Relaxed structures: NdFeO3

Hydrostatic pressure was applied to NdFeO3. The atoms and the lattice relaxed at each pressure.

NdFeO3 (Pm-3m), spin-polarized, not the ground state, unstable to distortion according to a learned potential, relaxed in PBEsol (VASP):
{"group": "Pm-3m", "cell": {"a": 3.767}, "sites": [["Fe", "1b", 0.5, 0.5, 0.5], ["Nd", "1a", 0, 0, 0], ["O", "3c", 0, 0.5, 0.5]]}

NdFeO3 (Pm-3m), at 5 GPa, spin-polarized, not the ground state, relaxed in PBEsol (VASP):
{"group": "Pm-3m", "cell": {"a": 3.738}, "sites": [["Fe", "1b", 0.5, 0.5, 0.5], ["Nd", "1a", 0, 0, 0], ["O", "3c", 0, 0.5, 0.5]]}

NdFeO3 (Pm-3m), at 10 GPa, spin-polarized, not the ground state, relaxed in PBEsol (VASP):
{"group": "Pm-3m", "cell": {"a": 3.71}, "sites": [["Fe", "1b", 0.5, 0.5, 0.5], ["Nd", "1a", 0, 0, 0], ["O", "3c", 0, 0.5, 0.5]]}

NdFeO3 (Pm-3m), at 15 GPa, spin-polarized, not the ground state, relaxed in PBEsol (VASP):
{"group": "Pm-3m", "cell": {"a": 3.686}, "sites": [["Fe", "1b", 0.5, 0.5, 0.5], ["Nd", "1a", 0, 0, 0], ["O", "3c", 0, 0.5, 0.5]]}

NdFeO3 (Pm-3m), at 20 GPa, spin-polarized, not the ground state, relaxed in PBEsol (VASP):
{"group": "Pm-3m", "cell": {"a": 3.664}, "sites": [["Fe", "1b", 0.5, 0.5, 0.5], ["Nd", "1a", 0, 0, 0], ["O", "3c", 0, 0.5, 0.5]]}
